Relaxed structures: MgZnO2

Films of MgZnO2 with (11-20) faces were cut to different thicknesses. Each has the bulk's composition, and bare surfaces. Indices refer to the conventional cell of the ordered crystal (R-3m). On the cubic axes of the simpler crystal in which Mg and Zn aren't told apart, (11-20) is of the type {110}. The in-plane lattice was held at the bulk's, and all atoms relaxed.

MgZnO2 (R-3m), relaxed in PBE (VASP):
{"group": "R-3m", "cell": {"a": 3.037, "c": 29.725}, "sites": [["Mg", "6c", 0, 0, 0.3745], ["O", "3a", 0, 0, 0], ["O", "3b", 0, 0, 0.5], ["O", "6c", 0, 0, 0.2522], ["Zn", "6c", 0, 0, 0.1242]]}

The (11-20) surface of MgZnO2 (R-3m), 4.6 Å film, relaxed in PBE (VASP):
24
Lattice="10.0624 0 0 -0.9168 5.1802 0 0 0 16.0372" pbc="T T F"
O 5.031 0 6.545
O 2.269 1.294 6.545
O 6.877 3.886 6.545
Mg 8.677 0.702 6.609
Zn 5.953 2.03 6.567
O -0.458 2.59 6.562
Zn 3.193 3.15 6.567
Mg 0.468 4.478 6.609
O 0 0 8.019
Zn 3.667 0.617 8.019
O 7.368 1.338 8.019
Mg 0.911 1.928 8.019
O 4.573 2.59 8.019
Mg 8.234 3.252 8.019
O 1.778 3.842 8.019
Zn 5.479 4.564 8.019
Mg 8.677 0.702 9.428
Mg 0.468 4.478 9.428
O 5.031 0 9.492
O 2.269 1.294 9.492
Zn 5.953 2.03 9.47
O -0.458 2.59 9.475
Zn 3.193 3.15 9.47
O 6.877 3.886 9.492

The (11-20) surface of MgZnO2 (R-3m), 6.1 Å film, relaxed in PBE (VASP):
32
Lattice="10.0624 0 0 -0.9168 5.1802 0 0 0 17.5559" pbc="T T F"
O 5.031 0 6.504
O 2.25 1.283 6.535
O 6.895 3.897 6.535
Mg 8.697 0.703 6.65
O -0.458 2.59 6.587
Mg 0.448 4.478 6.65
Zn 5.97 2.021 6.656
Zn 3.176 3.159 6.656
Zn 3.659 0.618 7.834
Zn 5.487 4.562 7.834
Mg 0.915 1.923 7.92
Mg 8.23 3.257 7.92
O 0 0 7.959
O 7.371 1.329 7.989
O 4.573 2.59 7.999
O 1.774 3.851 7.989
O 5.031 0 9.557
Mg 8.689 0.667 9.636
O 2.232 1.261 9.567
O -0.458 2.59 9.597
O 6.913 3.919 9.567
Mg 0.457 4.513 9.636
Zn 5.945 1.972 9.722
Zn 3.201 3.208 9.722
Zn 3.634 0.569 10.9
Mg 0.907 1.887 10.906
Mg 8.239 3.293 10.906
Zn 5.512 4.611 10.9
O 0 0 10.969
O 7.354 1.307 11.021
O 1.792 3.873 11.021
O 4.573 2.59 11.051

The (11-20) surface of MgZnO2 (R-3m), 7.6 Å film, relaxed in PBE (VASP):
40
Lattice="10.0624 0 0 -0.9168 5.1802 0 0 0 19.0745" pbc="T T F"
O 5.031 0 6.53
O 2.265 1.303 6.542
O 6.881 3.877 6.542
Mg 8.692 0.7 6.634
Zn 5.962 2.016 6.603
O -0.458 2.59 6.576
Zn 3.184 3.164 6.603
Mg 0.454 4.48 6.634
Zn 3.656 0.627 7.916
Zn 5.489 4.553 7.916
O 0 0 7.976
O 7.37 1.325 7.999
Mg 0.908 1.931 7.964
O 4.573 2.59 8.007
Mg 8.237 3.249 7.964
O 1.776 3.856 7.999
O 5.031 0 9.537
Mg 8.688 0.654 9.537
O 2.214 1.283 9.537
Zn 5.96 1.956 9.537
O -0.458 2.59 9.537
Zn 3.185 3.224 9.537
O 6.932 3.897 9.537
Mg 0.458 4.526 9.537
O 0 0 11.099
O 7.37 1.325 11.076
Mg 0.908 1.931 11.11
O 4.573 2.59 11.067
Mg 8.237 3.249 11.11
O 1.776 3.856 11.076
Zn 3.656 0.627 11.158
Zn 5.489 4.553 11.158
Mg 8.692 0.7 12.44
Mg 0.454 4.48 12.44
O 5.031 0 12.545
O 2.265 1.303 12.532
Zn 5.962 2.016 12.471
O -0.458 2.59 12.499
Zn 3.184 3.164 12.471
O 6.881 3.877 12.532
